Crystal record: Cd4SnSeTe4 (P4mm)

Cd4SnSeTe4 was built from Pb4SnSeTe4 (P4mm; itself made from PbTe by substitution) by replacing Pb by Cd.

Method
rev-vdW-DF2: plane-wave DFT (VASP), gave the structure

Computing times, on virtual CPUs of a shared server
Method | k-points | One run
rev-vdW-DF2 (VASP) | 8×8×2 | 2.6 min on 8 CPUs
LAK (VASP) | 8×8×2 | 29 min on 8 CPUs
One run is the wall time to compute the 10-atom cell from scratch, at fixed geometry with those k-points, plus any analysis of its bands, orbitals and charges, which differs between methods.

A machine-learned potential finds that this structure, once disturbed, distorts and gains at least 242 meV per atom. The density of states is a broadened average over interpolated bands, and can be 20% or more from the value at the Fermi level itself. A review of the runs doubts the volume per atom, density of states and formation energy, as the cell's symmetry or starting geometry may have kept it from a lower structure.

Structure
data_Cd4SnSeTe4
_symmetry_space_group_name_H-M 'P4mm'
_symmetry_Int_Tables_number 99
_cell_length_a 3.763
_cell_length_b 3.763
_cell_length_c 18.499
_cell_angle_alpha 90
_cell_angle_beta 90
_cell_angle_gamma 90
loop_
_atom_site_label
_atom_site_fract_x
_atom_site_fract_y
_atom_site_fract_z
Se1 0.5 0.5 0.5049
Sn1 0 0 0.7937
Te1 0.5 0.5 0.1035
Te2 0.5 0.5 0.3084
Te3 0.5 0.5 0.693
Te4 0.5 0.5 0.9024
Cd1 0 0 0.0053
Cd2 0 0 0.206
Cd3 0 0 0.4058
Cd4 0 0 0.5771

Properties
Formation energy (eV/atom): rev-vdW-DF2 gives 0.003
Volume per atom (Å³): rev-vdW-DF2 gives 26.19
Density of states at E_F (states/eV per atom): rev-vdW-DF2 gives 0.59

It has no band gap in rev-vdW-DF2, and the states at the Fermi level are mainly Te p. With 11×11×3 k-points in place of 8×8×2, rev-vdW-DF2 gives a density of states at E_F of 0.66 states/eV per atom.